Sc2Zn (Pnma)

The starting structure is a calculated one from the Open Quantum Materials Database.

Method
r2SCAN: meta-GGA DFT (VASP), gave the structure
HSE06: hybrid DFT (VASP), at the r2SCAN geometry
PBEsol: plane-wave DFT (Quantum ESPRESSO), relaxed for itself
PET-OMAD-S: machine-learned potential, relaxed for itself

Computing times, on virtual CPUs of a shared Intel Xeon server
Method | k-points | One run
r2SCAN (VASP) | 5×7×4 | not given
r2SCAN (GPAW) | 5×7×4 | 3.1 h on 8 CPUs
PBEsol (Quantum ESPRESSO) | 5×7×4 | not given
r2SCAN-L (VASP) | 5×7×4 | not given
HSE06 (VASP) | 6×8×4 | not given
PET-OMAD-S | n/a | under 1 s on 1 CPU
One run is the wall time to compute the 12-atom cell from scratch, at fixed geometry with those k-points, plus any analysis of its bands, orbitals and charges, which differs between methods. HSE06 (VASP) takes its exact exchange from every second k-point along each axis.

HSE06 tends to make a metal's bands too wide and its moments too large, so a GGA is often nearer to measurement. The density of states is a broadened average over interpolated bands, and can be 20% or more from the value at the Fermi level itself.

Structure
The crystal is orthorhombic (Pnma). Its primitive cell in POSCAR format:
Sc2Zn
1.0
6.2278 0 0
0 4.7042 0
0 0 8.3974
Sc Zn
8 4
Direct
0.5181 0.25 0.7004
0.4819 0.75 0.2996
0.9819 0.75 0.2004
0.0181 0.25 0.7996
0.6775 0.25 0.0743
0.3225 0.75 0.9257
0.8225 0.75 0.5743
0.1775 0.25 0.4257
0.7288 0.25 0.4007
0.2712 0.75 0.5993
0.7712 0.75 0.9007
0.2288 0.25 0.0993

Stability
At 0 K, PET-OMAD-S finds no imaginary vibration in a supercell of 48 atoms.

Properties
Formation energy (eV/atom): r2SCAN gives −0.316, PBEsol gives −0.278, PET-OMAD-S gives −0.270
Volume per atom (Å³): r2SCAN gives 20.50, PBEsol gives 19.75, PET-OMAD-S gives 19.89
Bulk modulus (GPa): PET-OMAD-S gives 65
Density of states within 0.4 eV of E_F (states/eV per atom): r2SCAN gives 0.69, HSE06 gives 0.40, PBEsol gives 0.87

It has no band gap in r2SCAN, and the states at the Fermi level are mainly Sc d. It has none in HSE06 either.